Relaxed structures: W8CoNiSi2

Biaxial strain was applied to W8CoNiSi2 in the (001) plane. Positive strain is tensile. The atoms and the rest of the lattice relaxed, so that the only stress is the imposed one.

W8CoNiSi2 (P422), -1.5% biaxial strain in the (001) plane, relaxed in PBEsol (VASP):
{"group": "P422", "cell": {"a": 5.817, "c": 4.893}, "sites": [["Co", "1b", 0, 0, 0.5], ["Ni", "1a", 0, 0, 0], ["Si", "1c", 0.5, 0.5, 0], ["Si", "1d", 0.5, 0.5, 0.5], ["W", "8p", 0.1584, 0.3376, 0.7488]]}

W8CoNiSi2 (P422), -3% biaxial strain in the (001) plane, relaxed in PBEsol (VASP):
{"group": "P422", "cell": {"a": 5.729, "c": 4.96}, "sites": [["Co", "1b", 0, 0, 0.5], ["Ni", "1a", 0, 0, 0], ["Si", "1c", 0.5, 0.5, 0], ["Si", "1d", 0.5, 0.5, 0.5], ["W", "8p", 0.1589, 0.3368, 0.7488]]}

W8CoNiSi2 (P422), -4.5% biaxial strain in the (001) plane, relaxed in PBEsol (VASP):
{"group": "P422", "cell": {"a": 5.64, "c": 5.04}, "sites": [["Co", "1b", 0, 0, 0.5], ["Ni", "1a", 0, 0, 0], ["Si", "1c", 0.5, 0.5, 0], ["Si", "1d", 0.5, 0.5, 0.5], ["W", "8p", 0.1594, 0.3358, 0.7488]]}

W8CoNiSi2 (P422), -4.5% biaxial strain in the (001) plane, other dimensions held, relaxed in PBEsol (VASP):
{"group": "P422", "cell": {"a": 5.64, "c": 4.834}, "sites": [["Co", "1b", 0, 0, 0.5], ["Ni", "1a", 0, 0, 0], ["Si", "1c", 0.5, 0.5, 0], ["Si", "1d", 0.5, 0.5, 0.5], ["W", "8p", 0.1589, 0.3376, 0.749]]}
